Relaxed structures: FeCo5Al6

One point defect at a time was put into FeCo5Al6: Al-on-Co antisite (site 3 of 3); B interstitial. The perfect cell has 36 atoms. Its lattice was held, and the atoms relaxed.

A neutral Al-on-Co antisite (site 3 of 3) in FeCo5Al6 (Cmmm), 36-atom cell, relaxed in r2SCAN:
36
Lattice="-3.9937 0 -5.6524 -5.9905 5.9924 0 5.9905 5.9924 0" pbc="T T T"
Co -5.988 2.028 -5.64
Fe -5.987 5.976 -5.64
Co -1.978 9.969 -5.6
Al -5.91 4.008 -4.284
Al -7.987 6.071 -4.304
Al -1.997 7.901 -4.299
Al -4.081 10.001 -4.299
Al -3.998 1.981 -4.239
Al -1.992 4.006 -4.249
Al -3.997 5.995 -4.244
Al 0.003 5.992 -4.242
Al -5.986 7.977 -4.238
Co -1.997 2.019 -2.826
Co -3.981 3.983 -2.832
Co -0.012 3.983 -2.82
Co -6.019 5.965 -2.822
Co -1.997 5.984 -2.826
Co 2.026 5.965 -2.83
Co -3.964 8.032 -2.831
Co -0.03 8.032 -2.821
Al -1.997 9.982 -2.826
Al 0.004 1.981 -1.413
Al -2.002 4.006 -1.403
Al 1.917 4.008 -1.368
Al -3.997 5.992 -1.41
Al 0.003 5.995 -1.408
Al -1.997 7.901 -1.353
Al 1.992 7.977 -1.414
Al 0.088 10.001 -1.353
Al 3.994 6.071 -1.348
Co -2.015 9.969 -0.052
Fe 0 0.007 0
Co 1.995 2.028 -0.013
Co 0 3.976 0
Fe 1.994 5.976 -0.012
Co 0 7.999 0

A neutral Al-on-Co antisite (site 3 of 3) in FeCo5Al6 (Cmmm), 36-atom cell, relaxed in PBEsol:
36
Lattice="-3.9923 0 -5.6498 -5.9885 5.9894 0 5.9885 5.9894 0" pbc="T T T"
Co -5.985 2.027 -5.635
Fe -5.984 5.97 -5.635
Co -1.975 9.966 -5.585
Al -5.902 4.004 -4.279
Al -7.985 6.075 -4.301
Al -1.996 7.892 -4.298
Al -4.087 9.994 -4.3
Al -3.996 1.982 -4.234
Al -1.991 4.002 -4.247
Al -3.995 5.993 -4.238
Al 0.003 5.989 -4.238
Al -5.984 7.975 -4.236
Co -1.996 2.021 -2.825
Co -3.977 3.981 -2.829
Co -0.015 3.981 -2.821
Co -6.021 5.958 -2.82
Co -1.996 5.978 -2.825
Co 2.028 5.958 -2.83
Co -3.959 8.032 -2.831
Co -0.034 8.032 -2.819
Al -1.996 9.976 -2.825
Al 0.004 1.982 -1.415
Al -2.002 4.002 -1.403
Al 1.91 4.004 -1.371
Al -3.995 5.989 -1.411
Al 0.003 5.993 -1.412
Al -1.996 7.892 -1.352
Al 1.992 7.975 -1.414
Al 3.992 6.075 -1.349
Al 0.095 9.994 -1.35
Co -2.018 9.966 -0.065
Fe 0 0.008 0
Co 1.993 2.027 -0.015
Co 0 3.976 0
Fe 1.992 5.97 -0.014
Co 0 7.991 0

A neutral Al-on-Co antisite (site 3 of 3) in FeCo5Al6 (Cmmm), 36-atom cell, relaxed in r2SCAN+rVV10:
36
Lattice="-3.9858 0 -5.641 -5.9787 5.9806 0 5.9787 5.9806 0" pbc="T T T"
Co -5.977 2.024 -5.629
Fe -5.975 5.964 -5.629
Co -1.975 9.949 -5.59
Al -5.899 4 -4.275
Al -7.972 6.058 -4.295
Al -1.993 7.886 -4.29
Al -4.072 9.981 -4.29
Al -3.99 1.978 -4.23
Al -1.988 3.998 -4.24
Al -3.989 5.983 -4.235
Al 0.003 5.98 -4.233
Al -5.974 7.962 -4.23
Co -1.993 2.015 -2.82
Co -3.973 3.975 -2.826
Co -0.012 3.975 -2.815
Co -6.007 5.954 -2.816
Co -1.993 5.972 -2.82
Co 2.021 5.954 -2.825
Co -3.957 8.015 -2.826
Co -0.029 8.015 -2.815
Al -1.993 9.962 -2.82
Al 0.004 1.978 -1.411
Al -1.998 3.998 -1.401
Al 1.913 4 -1.366
Al -3.989 5.98 -1.408
Al 0.003 5.983 -1.406
Al -1.993 7.886 -1.351
Al 1.989 7.962 -1.411
Al 0.087 9.981 -1.351
Al 3.986 6.058 -1.346
Co -2.011 9.949 -0.051
Fe 0 0.007 0
Co 1.991 2.024 -0.012
Co 0 3.968 0
Fe 1.99 5.964 -0.012
Co 0 7.983 0

A neutral B interstitial in FeCo5Al6 (Cmmm), 36-atom cell, relaxed in r2SCAN:
37
Lattice="-3.9937 0 -5.6524 -5.9905 5.9924 0 5.9905 5.9924 0" pbc="T T T"
Co -2.004 1.991 -5.641
Fe 2.003 5.98 -5.622
Co -0.01 8.005 -5.638
Co -6.003 9.942 -5.635
Al -3.953 2.029 -4.302
Al -6.015 4.045 -4.275
Al -0.075 5.923 -4.324
Al -7.951 5.967 -4.265
Al -4.008 5.985 -4.258
Al -2.064 7.972 -4.28
Al -3.992 9.936 -4.27
Al -2.011 3.993 -4.233
Al -6.001 7.962 -4.245
Co -1.993 1.979 -2.82
Co -4.023 3.989 -2.83
Co 0.006 3.954 -2.822
Co 2.191 5.78 -2.818
Co -5.986 5.996 -2.823
Co -2.027 5.996 -2.833
B 0.974 6.967 -2.828
Co -4.024 7.971 -2.827
Co -0.213 8.191 -2.835
Co -2.011 9.963 -2.826
Al -0.013 1.968 -1.396
Al 1.997 3.94 -1.376
Al -2.011 3.995 -1.42
Al -4.01 5.983 -1.402
Al 4.035 5.969 -1.37
Al -2.059 7.974 -1.391
Al -0.024 10.036 -1.383
Al -0.074 5.922 -1.337
Al 2.037 8.019 -1.344
Co -0.014 3.966 0
Fe -2.019 5.99 -0.008
Fe 1.975 5.968 -0.021
Co -0.035 7.995 -0.027
Co 1.984 9.974 -0.018

A neutral B interstitial in FeCo5Al6 (Cmmm), 36-atom cell, relaxed in PBEsol:
37
Lattice="-3.9923 0 -5.6498 -5.9885 5.9894 0 5.9885 5.9894 0" pbc="T T T"
Co -2.003 1.987 -5.638
Fe 2.004 5.978 -5.617
Co -0.009 8.001 -5.633
Co -6.002 9.937 -5.634
Al -3.951 2.032 -4.297
Al -6.01 4.044 -4.274
Al -0.076 5.919 -4.318
Al -7.946 5.967 -4.261
Al -4.006 5.982 -4.255
Al -2.065 7.967 -4.28
Al -3.994 9.926 -4.269
Al -2.01 3.99 -4.228
Al -6 7.96 -4.241
Co -1.992 1.978 -2.818
Co -4.023 3.988 -2.828
Co 0.006 3.951 -2.821
Co 2.195 5.77 -2.816
Co -5.982 5.994 -2.821
Co -2.027 5.992 -2.833
B 0.976 6.965 -2.826
Co -4.024 7.966 -2.826
Co -0.217 8.192 -2.835
Co -2.01 9.957 -2.825
Al -0.013 1.969 -1.396
Al 1.993 3.934 -1.375
Al -2.01 3.991 -1.422
Al -4.008 5.98 -1.404
Al 4.036 5.969 -1.368
Al -2.06 7.969 -1.392
Al -0.022 10.031 -1.381
Al -0.075 5.918 -1.342
Al 2.038 8.018 -1.345
Co -0.014 3.966 0
Fe -2.018 5.987 -0.009
Fe 1.973 5.964 -0.023
Co -0.036 7.988 -0.029
Co 1.984 9.973 -0.016

A neutral B interstitial in FeCo5Al6 (Cmmm), 36-atom cell, relaxed in r2SCAN+rVV10:
37
Lattice="-3.9858 0 -5.641 -5.9787 5.9806 0 5.9787 5.9806 0" pbc="T T T"
Co -2 1.987 -5.629
Fe 1.999 5.969 -5.61
Co -0.01 7.989 -5.626
Co -5.991 9.922 -5.624
Al -3.945 2.025 -4.293
Al -6.003 4.037 -4.267
Al -0.075 5.911 -4.315
Al -7.935 5.956 -4.257
Al -2.06 7.956 -4.272
Al -3.984 9.916 -4.261
Al -2.007 3.986 -4.224
Al -4 5.973 -4.249
Al -5.989 7.946 -4.236
Co -1.989 1.975 -2.814
Co 0.006 3.946 -2.816
Co -4.016 3.981 -2.824
Co 2.187 5.768 -2.812
Co -5.974 5.984 -2.817
Co -2.023 5.984 -2.828
B 0.972 6.953 -2.822
Co -4.016 7.955 -2.822
Co -0.213 8.175 -2.829
Co -2.007 9.943 -2.821
Al -0.013 1.964 -1.393
Al 1.993 3.932 -1.373
Al -2.007 3.987 -1.417
Al -4.002 5.971 -1.399
Al 4.027 5.957 -1.367
Al -2.055 7.958 -1.389
Al -0.024 10.016 -1.38
Al -0.074 5.91 -1.334
Al 2.033 8.003 -1.342
Co -0.014 3.958 0
Fe -2.015 5.978 -0.008
Fe 1.971 5.956 -0.021
Co -0.035 7.979 -0.027
Co 1.98 9.955 -0.017
